Relaxed structures: Sc3Al3N2O6

In Sc3Al3N2O6, a fraction x of the N atoms was replaced by P. Every composition used one cell of 14 atoms with 2 of these sites, and the atoms and the lattice relaxed.

Sc3Al3N2O6 (C2/m), relaxed in r2SCAN+D3(BJ)-ATM:
{"group": "C2/m", "cell": {"a": 10.221, "b": 5.915, "c": 5.997, "beta": 124.37}, "sites": [["Al", "2d", 0, 0.5, 0.5], ["Al", "4f", 0.25, 0.25, 0.5], ["N", "4i", 0.2483, 0.5, 0.2843], ["O", "4i", 0.2328, 0.5, 0.7107], ["O", "8j", 0.0153, 0.2743, 0.2846], ["Sc", "2b", 0, 0.5, 0], ["Sc", "4i", 0.1256, 0, 0.8668]]}

Sc3Al3PNO6 (Cm), unstable to distortion according to a learned potential, relaxed in PBEsol:
{"group": "Cm", "cell": {"a": 10.22, "b": 6.44, "c": 6.173, "beta": 125.61}, "sites": [["Al", "2a", 0.044, 0.5, 0.5244], ["Al", "4b", 0.245, 0.2228, 0.9961], ["N", "2a", 0.2339, 0, 0.7685], ["O", "2a", 0.1753, 0, 0.1309], ["O", "2a", 0.2633, 0.5, 0.7776], ["O", "4b", 0.0205, 0.2993, 0.7346], ["O", "4b", 0.4809, 0.1953, 0.2459], ["P", "2a", 0.2848, 0.5, 0.2715], ["Sc", "2a", 0.0768, 0, 0.3643], ["Sc", "2a", 0.4457, 0.5, 0.7455], ["Sc", "2a", 0.4836, 0, 0.964]]}

Sc3Al3PNO6 (Cm), unstable to distortion according to a learned potential, relaxed in r2SCAN+D3(BJ)-ATM:
{"group": "Cm", "cell": {"a": 10.24, "b": 6.449, "c": 6.177, "beta": 125.79}, "sites": [["Al", "2a", 0.0445, 0.5, 0.5257], ["Al", "4b", 0.2449, 0.221, 0.9975], ["N", "2a", 0.2339, 0, 0.7693], ["O", "2a", 0.1763, 0, 0.1312], ["O", "2a", 0.2626, 0.5, 0.7744], ["O", "4b", 0.022, 0.2995, 0.7358], ["O", "4b", 0.48, 0.1943, 0.2462], ["P", "2a", 0.2846, 0.5, 0.2691], ["Sc", "2a", 0.0764, 0, 0.3642], ["Sc", "2a", 0.4444, 0.5, 0.7428], ["Sc", "2a", 0.4836, 0, 0.9644]]}

Sc3Al3P2O6 (C2/m), relaxed in PBEsol:
{"group": "C2/m", "cell": {"a": 10.062, "b": 6.423, "c": 5.957, "beta": 113.67}, "sites": [["Al", "2d", 0, 0.5, 0.5], ["Al", "4e", 0.25, 0.25, 0], ["O", "4i", 0.1558, 0, 0.0726], ["O", "8j", 0.0581, 0.3037, 0.7594], ["P", "4i", 0.2435, 0.5, 0.3288], ["Sc", "2b", 0, 0.5, 0], ["Sc", "4i", 0.0305, 0, 0.2672]]}

Sc3Al3P2O6 (C2/m), relaxed in r2SCAN+D3(BJ)-ATM:
{"group": "C2/m", "cell": {"a": 10.101, "b": 6.427, "c": 5.972, "beta": 114.25}, "sites": [["Al", "2d", 0, 0.5, 0.5], ["Al", "4e", 0.25, 0.25, 0], ["O", "4i", 0.1565, 0, 0.0737], ["O", "8j", 0.0579, 0.3048, 0.7589], ["P", "4i", 0.2446, 0.5, 0.3261], ["Sc", "2b", 0, 0.5, 0], ["Sc", "4i", 0.0311, 0, 0.2676]]}
